Crystal record: Ru7Ir3 (P-6m2)

Ru7Ir3 was modelled from Ru7Rh3 (P-6m2; itself made from Ru by substitution) by replacing Rh by Ir.

Structure relaxed by PBEsol in the program ABINIT. Relaxed separately: the machine-learned potential SevenNet-0.

Computing times, on virtual CPUs of a shared server
Method | k-points | One run
PBEsol (ABINIT) | 13×13×2 | 4.7 min on 12 CPUs
r2SCAN (VASP) | 13×13×2 | not given
SevenNet-0 | n/a | under 1 s on 1 CPU
One run is the wall time to compute the 10-atom cell from scratch, at fixed geometry with those k-points, plus any analysis of its bands, orbitals and charges, which differs between methods.

The density of states is a broadened average over interpolated bands, and can be 20% or more from the value at the Fermi level itself.

The crystal is hexagonal (P-6m2). Its primitive cell in fractional coordinates:
a, b, c = 2.704, 2.704, 21.441 Å; α, β, γ = 90°, 90°, 120°
Ru 0 0 0.2045
Ru 0.3333 0.6667 0.3024
Ru 0 0 0.4012
Ru 0.3333 0.6667 0.5
Ru 0 0 0.5988
Ru 0.3333 0.6667 0.6976
Ru 0 0 0.7955
Ir 0 0 0
Ir 0.3333 0.6667 0.1039
Ir 0.3333 0.6667 0.8961

Method | Formation energy (eV/atom) | Volume per atom (Å³) | Bulk modulus (GPa) | Density of states at E_F (states/eV per atom)
PBEsol | −0.001 | 13.57 | n/a | 0.84
SevenNet-0 | 0.031 | 14.18 | 298 | n/a

It has no band gap in PBEsol, and the states at the Fermi level are mainly Ru d and Ir d.

At 0 K, SevenNet-0 finds no imaginary vibration at the zone centre.